Relaxed structures: Hf2MoIn

Hydrostatic pressure was applied to Hf2MoIn. The atoms and the lattice relaxed at each pressure.

Hf2MoIn (P4/mmm), relaxed in r2SCAN-L (VASP):
{"group": "P4/mmm", "cell": {"a": 3.455, "c": 6.709}, "sites": [["Hf", "2g", 0, 0, 0.2245], ["In", "1d", 0.5, 0.5, 0.5], ["Mo", "1c", 0.5, 0.5, 0]]}

Hf2MoIn (P4/mmm), relaxed in SCAN (VASP):
{"group": "P4/mmm", "cell": {"a": 3.423, "c": 6.673}, "sites": [["Hf", "2g", 0, 0, 0.2236], ["In", "1d", 0.5, 0.5, 0.5], ["Mo", "1c", 0.5, 0.5, 0]]}

Hf2MoIn (P4/mmm), relaxed in WC (SIESTA):
{"group": "P4/mmm", "cell": {"a": 3.413, "c": 6.716}, "sites": [["Hf", "2g", 0, 0, 0.2231], ["In", "1d", 0.5, 0.5, 0.5], ["Mo", "1c", 0.5, 0.5, 0]]}

Hf2MoIn (P4/mmm), at 2 GPa, relaxed in r2SCAN (our DFT code):
{"group": "P4/mmm", "cell": {"a": 3.436, "c": 6.659}, "sites": [["Hf", "2g", 0, 0, 0.2251], ["In", "1d", 0.5, 0.5, 0.5], ["Mo", "1c", 0.5, 0.5, 0]]}

Hf2MoIn (P4/mmm), at 2 GPa, relaxed in PBEsol (our DFT code):
{"group": "P4/mmm", "cell": {"a": 3.403, "c": 6.617}, "sites": [["Hf", "2g", 0, 0, 0.2253], ["In", "1d", 0.5, 0.5, 0.5], ["Mo", "1c", 0.5, 0.5, 0]]}

Hf2MoIn (P4/mmm), at 2 GPa, relaxed in optB86b-vdW (VASP):
{"group": "P4/mmm", "cell": {"a": 3.419, "c": 6.65}, "sites": [["Hf", "2g", 0, 0, 0.225], ["In", "1d", 0.5, 0.5, 0.5], ["Mo", "1c", 0.5, 0.5, 0]]}

Hf2MoIn (P4/mmm), at 2 GPa, relaxed in r2SCAN-L (VASP):
{"group": "P4/mmm", "cell": {"a": 3.441, "c": 6.661}, "sites": [["Hf", "2g", 0, 0, 0.2254], ["In", "1d", 0.5, 0.5, 0.5], ["Mo", "1c", 0.5, 0.5, 0]]}

Hf2MoIn (P4/mmm), at 2 GPa, relaxed in SCAN (VASP):
{"group": "P4/mmm", "cell": {"a": 3.416, "c": 6.599}, "sites": [["Hf", "2g", 0, 0, 0.2249], ["In", "1d", 0.5, 0.5, 0.5], ["Mo", "1c", 0.5, 0.5, 0]]}

Hf2MoIn (P4/mmm), at 2 GPa, relaxed in HSE06 (our DFT code):
{"group": "P4/mmm", "cell": {"a": 3.44, "c": 6.681}, "sites": [["Hf", "2g", 0, 0, 0.223], ["In", "1d", 0.5, 0.5, 0.5], ["Mo", "1c", 0.5, 0.5, 0]]}

Hf2MoIn (P4/mmm), at 2 GPa, relaxed in WC (SIESTA):
{"group": "P4/mmm", "cell": {"a": 3.401, "c": 6.664}, "sites": [["Hf", "2g", 0, 0, 0.2241], ["In", "1d", 0.5, 0.5, 0.5], ["Mo", "1c", 0.5, 0.5, 0]]}

Hf2MoIn (P4/mmm), at 4 GPa, relaxed in r2SCAN (our DFT code):
{"group": "P4/mmm", "cell": {"a": 3.423, "c": 6.616}, "sites": [["Hf", "2g", 0, 0, 0.2259], ["In", "1d", 0.5, 0.5, 0.5], ["Mo", "1c", 0.5, 0.5, 0]]}

Hf2MoIn (P4/mmm), at 4 GPa, relaxed in PBEsol (our DFT code):
{"group": "P4/mmm", "cell": {"a": 3.392, "c": 6.571}, "sites": [["Hf", "2g", 0, 0, 0.2261], ["In", "1d", 0.5, 0.5, 0.5], ["Mo", "1c", 0.5, 0.5, 0]]}

Hf2MoIn (P4/mmm), at 4 GPa, relaxed in optB86b-vdW (VASP):
{"group": "P4/mmm", "cell": {"a": 3.407, "c": 6.603}, "sites": [["Hf", "2g", 0, 0, 0.2258], ["In", "1d", 0.5, 0.5, 0.5], ["Mo", "1c", 0.5, 0.5, 0]]}

Hf2MoIn (P4/mmm), at 4 GPa, relaxed in r2SCAN-L (VASP):
{"group": "P4/mmm", "cell": {"a": 3.428, "c": 6.618}, "sites": [["Hf", "2g", 0, 0, 0.2262], ["In", "1d", 0.5, 0.5, 0.5], ["Mo", "1c", 0.5, 0.5, 0]]}

Hf2MoIn (P4/mmm), at 4 GPa, relaxed in SCAN (VASP):
{"group": "P4/mmm", "cell": {"a": 3.407, "c": 6.547}, "sites": [["Hf", "2g", 0, 0, 0.2257], ["In", "1d", 0.5, 0.5, 0.5], ["Mo", "1c", 0.5, 0.5, 0]]}

Hf2MoIn (P4/mmm), at 4 GPa, relaxed in HSE06 (our DFT code):
{"group": "P4/mmm", "cell": {"a": 3.427, "c": 6.64}, "sites": [["Hf", "2g", 0, 0, 0.2238], ["In", "1d", 0.5, 0.5, 0.5], ["Mo", "1c", 0.5, 0.5, 0]]}

Hf2MoIn (P4/mmm), at 4 GPa, relaxed in WC (SIESTA):
{"group": "P4/mmm", "cell": {"a": 3.39, "c": 6.618}, "sites": [["Hf", "2g", 0, 0, 0.2249], ["In", "1d", 0.5, 0.5, 0.5], ["Mo", "1c", 0.5, 0.5, 0]]}

Hf2MoIn (P4/mmm), at 6 GPa, relaxed in r2SCAN (our DFT code):
{"group": "P4/mmm", "cell": {"a": 3.411, "c": 6.575}, "sites": [["Hf", "2g", 0, 0, 0.2265], ["In", "1d", 0.5, 0.5, 0.5], ["Mo", "1c", 0.5, 0.5, 0]]}

Hf2MoIn (P4/mmm), at 6 GPa, relaxed in PBEsol (our DFT code):
{"group": "P4/mmm", "cell": {"a": 3.38, "c": 6.529}, "sites": [["Hf", "2g", 0, 0, 0.2268], ["In", "1d", 0.5, 0.5, 0.5], ["Mo", "1c", 0.5, 0.5, 0]]}

Hf2MoIn (P4/mmm), at 6 GPa, relaxed in optB86b-vdW (VASP):
{"group": "P4/mmm", "cell": {"a": 3.396, "c": 6.56}, "sites": [["Hf", "2g", 0, 0, 0.2266], ["In", "1d", 0.5, 0.5, 0.5], ["Mo", "1c", 0.5, 0.5, 0]]}

Hf2MoIn (P4/mmm), at 6 GPa, relaxed in r2SCAN-L (VASP):
{"group": "P4/mmm", "cell": {"a": 3.416, "c": 6.579}, "sites": [["Hf", "2g", 0, 0, 0.2269], ["In", "1d", 0.5, 0.5, 0.5], ["Mo", "1c", 0.5, 0.5, 0]]}

Hf2MoIn (P4/mmm), at 6 GPa, relaxed in SCAN (VASP):
{"group": "P4/mmm", "cell": {"a": 3.396, "c": 6.506}, "sites": [["Hf", "2g", 0, 0, 0.2263], ["In", "1d", 0.5, 0.5, 0.5], ["Mo", "1c", 0.5, 0.5, 0]]}

Hf2MoIn (P4/mmm), at 6 GPa, relaxed in HSE06 (our DFT code):
{"group": "P4/mmm", "cell": {"a": 3.414, "c": 6.601}, "sites": [["Hf", "2g", 0, 0, 0.2245], ["In", "1d", 0.5, 0.5, 0.5], ["Mo", "1c", 0.5, 0.5, 0]]}

Hf2MoIn (P4/mmm), at 6 GPa, relaxed in WC (SIESTA):
{"group": "P4/mmm", "cell": {"a": 3.379, "c": 6.572}, "sites": [["Hf", "2g", 0, 0, 0.2257], ["In", "1d", 0.5, 0.5, 0.5], ["Mo", "1c", 0.5, 0.5, 0]]}
